Computed properties of Sr2PtSO6 (C2/m)

This crystal was modelled from Sr2NiTeO6 (C2/m) by replacing Ni by Pt, then replacing Te by S.

PBEsol: plane-wave DFT (VASP), gave the structure
HSE06@PBE: hybrid DFT (GPAW), at the PBEsol geometry
SevenNet-l3i5: machine-learned potential, relaxed for itself

Computing times, on virtual CPUs of a shared server
Method | k-points | One run
PBEsol (VASP) | 5×5×5 | not given
HSE06@PBE (GPAW) | 3×3×3 | 2.1 min on 4 CPUs
SevenNet-l3i5 | n/a | under 1 s on 1 CPU
One run is the wall time to compute the 10-atom cell from scratch, at fixed geometry with those k-points, plus any analysis of its bands, orbitals and charges, which differs between methods.

The HSE06@PBE k-mesh misses a band edge, which was reached by a step of 0.50 eV along the PBEsol bands. Spin-orbit coupling is left out of the properties listed below, though the crystal holds Pt. The formation energy's elemental references include the S8 molecule. In PBEsol, the conduction edge lies off the points of symmetry and was only roughly located, which at times puts the electron mass 10% or more off.

The crystal is monoclinic (C2/m). Its primitive cell in extended XYZ format, in Å:
10
Lattice="4.9825 -2.6211 0.8294 4.9825 2.6211 0.8294 -2.7036 0 4.9007" pbc="T T T"
O 1.372 0 0.962
O 5.89 0 5.597
O 2.977 -1.419 4.742
O 4.285 -1.419 1.817
O 4.285 1.419 1.817
O 2.977 1.419 4.742
Pt -1.352 0 2.45
Sr 0.84 0 4.594
Sr 6.422 0 1.965
S 0 0 0

Sr has 7 O at 2.52 to 2.66 Å; Pt has 4 O at 2.00 Å; S has 6 O at 1.68 to 1.71 Å.

At 0 K, PBEsol finds no imaginary vibration at the zone centre.

Property | Method and value
Band gap (eV) | PBEsol gives 1.86, HSE06@PBE gives 3.83
Formation energy (eV/atom) | PBEsol gives −1.771, SevenNet-l3i5 gives −1.600
Volume per atom (Å³) | PBEsol gives 13.98, SevenNet-l3i5 gives 14.48
Mean static permittivity | PBEsol gives 9.9
Bulk modulus (GPa) | PBEsol gives 70, SevenNet-l3i5 gives 73
Harmonic-mean electron mass (m_e) | PBEsol gives 0.789
Long-wavelength refractive index | PBEsol gives 1.98

In PBEsol the gap is indirect; the valence edge is mainly O p and Pt d; the conduction edge is mainly Pt d.